Relaxed structures: CaCo2BP

In CaCo2BP, every Co atom was replaced by Ir or Pt. Each began in the structure of CaCo2BP, and the atoms and the lattice relaxed within its symmetry.

CaCo2BP (I4mm), relaxed in optB86b-vdW (VASP):
{"group": "I4mm", "cell": {"a": 3.616, "c": 10.082}, "sites": [["B", "2a", 0, 0, 0.3486], ["Ca", "2a", 0, 0, 0.9994], ["Co", "4b", 0, 0.5, 0.2622], ["P", "2a", 0, 0, 0.6408]]}

CaCo2BP (I4mm), relaxed in MS-B86bl (VASP):
{"group": "I4mm", "cell": {"a": 3.61, "c": 10.46}, "sites": [["B", "2a", 0, 0, 0.343], ["Ca", "2a", 0, 0, 0.9995], ["Co", "4b", 0, 0.5, 0.2623], ["P", "2a", 0, 0, 0.6461]]}

CaCo2BP (I4mm), relaxed in LDA (SIESTA):
{"group": "I4mm", "cell": {"a": 3.58, "c": 9.748}, "sites": [["B", "2a", 0, 0, 0.3526], ["Ca", "2a", 0, 0, 0.9995], ["Co", "4b", 0, 0.5, 0.2617], ["P", "2a", 0, 0, 0.6378]]}

CaIr2BP (I4mm), relaxed in PBEsol (our DFT code):
{"group": "I4mm", "cell": {"a": 3.91, "c": 9.445}, "sites": [["B", "2a", 0, 0, 0.3679], ["Ca", "2a", 0, 0, 0.0038], ["Ir", "4b", 0, 0.5, 0.26], ["P", "2a", 0, 0, 0.6215]]}

CaIr2BP (I4mm), relaxed in optB86b-vdW (VASP):
{"group": "I4mm", "cell": {"a": 3.942, "c": 9.473}, "sites": [["B", "2a", 0, 0, 0.3684], ["Ca", "2a", 0, 0, 0.0039], ["Ir", "4b", 0, 0.5, 0.2604], ["P", "2a", 0, 0, 0.6202]]}

CaIr2BP (I4mm), relaxed in MS-B86bl (VASP):
{"group": "I4mm", "cell": {"a": 3.912, "c": 10.235}, "sites": [["B", "2a", 0, 0, 0.3506], ["Ca", "2a", 0, 0, 0.0051], ["Ir", "4b", 0, 0.5, 0.2617], ["P", "2a", 0, 0, 0.6341]]}

CaIr2BP (I4mm), relaxed in r2SCAN+rVV10 (our DFT code):
{"group": "I4mm", "cell": {"a": 3.914, "c": 9.793}, "sites": [["B", "2a", 0, 0, 0.3585], ["Ca", "2a", 0, 0, 0.0044], ["Ir", "4b", 0, 0.5, 0.2609], ["P", "2a", 0, 0, 0.6286]]}

CaIr2BP (I4mm), relaxed in HSE06 (our DFT code):
{"group": "I4mm", "cell": {"a": 3.906, "c": 10.063}, "sites": [["B", "2a", 0, 0, 0.3516], ["Ca", "2a", 0, 0, 0.0051], ["Ir", "4b", 0, 0.5, 0.2614], ["P", "2a", 0, 0, 0.6337]]}

CaIr2BP (I4mm), relaxed in LDA (SIESTA):
{"group": "I4mm", "cell": {"a": 3.894, "c": 9.277}, "sites": [["B", "2a", 0, 0, 0.3717], ["Ca", "2a", 0, 0, 0.0039], ["Ir", "4b", 0, 0.5, 0.26], ["P", "2a", 0, 0, 0.6175]]}

CaPt2BP (I4mm), unstable to distortion according to a learned potential, relaxed in PBEsol (our DFT code):
{"group": "I4mm", "cell": {"a": 3.925, "c": 9.432}, "sites": [["B", "2a", 0, 0, 0.3882], ["Ca", "2a", 0, 0, 0.0028], ["P", "2a", 0, 0, 0.5966], ["Pt", "4b", 0, 0.5, 0.2628]]}

CaPt2BP (I4mm), unstable to distortion according to a learned potential, relaxed in optB86b-vdW (VASP):
{"group": "I4mm", "cell": {"a": 3.958, "c": 9.487}, "sites": [["B", "2a", 0, 0, 0.3879], ["Ca", "2a", 0, 0, 0.0032], ["P", "2a", 0, 0, 0.5947], ["Pt", "4b", 0, 0.5, 0.2638]]}

CaPt2BP (I4mm), unstable to distortion according to a learned potential, relaxed in MS-B86bl (VASP):
{"group": "I4mm", "cell": {"a": 3.945, "c": 9.492}, "sites": [["B", "2a", 0, 0, 0.3885], ["Ca", "2a", 0, 0, 0.0027], ["P", "2a", 0, 0, 0.5976], ["Pt", "4b", 0, 0.5, 0.2622]]}

CaPt2BP (I4mm), unstable to distortion according to a learned potential, relaxed in r2SCAN+rVV10 (our DFT code):
{"group": "I4mm", "cell": {"a": 3.939, "c": 9.465}, "sites": [["B", "2a", 0, 0, 0.389], ["Ca", "2a", 0, 0, 0.0024], ["P", "2a", 0, 0, 0.5962], ["Pt", "4b", 0, 0.5, 0.2628]]}

CaPt2BP (I4mm), unstable to distortion according to a learned potential, relaxed in HSE06 (our DFT code):
{"group": "I4mm", "cell": {"a": 3.948, "c": 9.449}, "sites": [["B", "2a", 0, 0, 0.3899], ["Ca", "2a", 0, 0, 0.0019], ["P", "2a", 0, 0, 0.597], ["Pt", "4b", 0, 0.5, 0.2622]]}

CaPt2BP (I4mm), unstable to distortion according to a learned potential, relaxed in LDA (SIESTA):
{"group": "I4mm", "cell": {"a": 3.897, "c": 9.418}, "sites": [["B", "2a", 0, 0, 0.3876], ["Ca", "2a", 0, 0, 0.0028], ["P", "2a", 0, 0, 0.596], ["Pt", "4b", 0, 0.5, 0.2634]]}

CaPt2BP (I4mm), held on the lattice of CaCo2BP, relaxed in r2SCAN (our DFT code):
{"group": "I4mm", "cell": {"a": 3.599, "c": 10.37}, "sites": [["B", "2a", 0, 0, 0.392], ["Ca", "2a", 0, 0, 0.9978], ["P", "2a", 0, 0, 0.5905], ["Pt", "4b", 0, 0.5, 0.2664]]}

CaPt2BP (I4mm), held on the lattice of CaCo2BP, relaxed in PBEsol (our DFT code):
{"group": "I4mm", "cell": {"a": 3.594, "c": 10.028}, "sites": [["B", "2a", 0, 0, 0.3944], ["Ca", "2a", 0, 0, 0.9989], ["P", "2a", 0, 0, 0.5919], ["Pt", "4b", 0, 0.5, 0.264]]}

CaPt2BP (I4mm), held on the lattice of CaCo2BP, relaxed in optB86b-vdW (VASP):
{"group": "I4mm", "cell": {"a": 3.616, "c": 10.081}, "sites": [["B", "2a", 0, 0, 0.3948], ["Ca", "2a", 0, 0, 0.9989], ["P", "2a", 0, 0, 0.5901], ["Pt", "4b", 0, 0.5, 0.2647]]}

CaPt2BP (I4mm), held on the lattice of CaCo2BP, relaxed in MS-B86bl (VASP):
{"group": "I4mm", "cell": {"a": 3.61, "c": 10.459}, "sites": [["B", "2a", 0, 0, 0.389], ["Ca", "2a", 0, 0, 0.9984], ["P", "2a", 0, 0, 0.5938], ["Pt", "4b", 0, 0.5, 0.266]]}

CaPt2BP (I4mm), held on the lattice of CaCo2BP, relaxed in r2SCAN+rVV10 (our DFT code):
{"group": "I4mm", "cell": {"a": 3.594, "c": 10.262}, "sites": [["B", "2a", 0, 0, 0.3933], ["Ca", "2a", 0, 0, 0.9979], ["P", "2a", 0, 0, 0.5909], ["Pt", "4b", 0, 0.5, 0.2656]]}

CaPt2BP (I4mm), held on the lattice of CaCo2BP, relaxed in HSE06 (our DFT code):
{"group": "I4mm", "cell": {"a": 3.604, "c": 10.239}, "sites": [["B", "2a", 0, 0, 0.3936], ["Ca", "2a", 0, 0, 0.9979], ["P", "2a", 0, 0, 0.5914], ["Pt", "4b", 0, 0.5, 0.2652]]}

CaPt2BP (I4mm), held on the lattice of CaCo2BP, relaxed in LDA (SIESTA):
{"group": "I4mm", "cell": {"a": 3.58, "c": 9.757}, "sites": [["B", "2a", 0, 0, 0.3951], ["Ca", "2a", 0, 0, 0.9999], ["P", "2a", 0, 0, 0.5917], ["Pt", "4b", 0, 0.5, 0.2632]]}
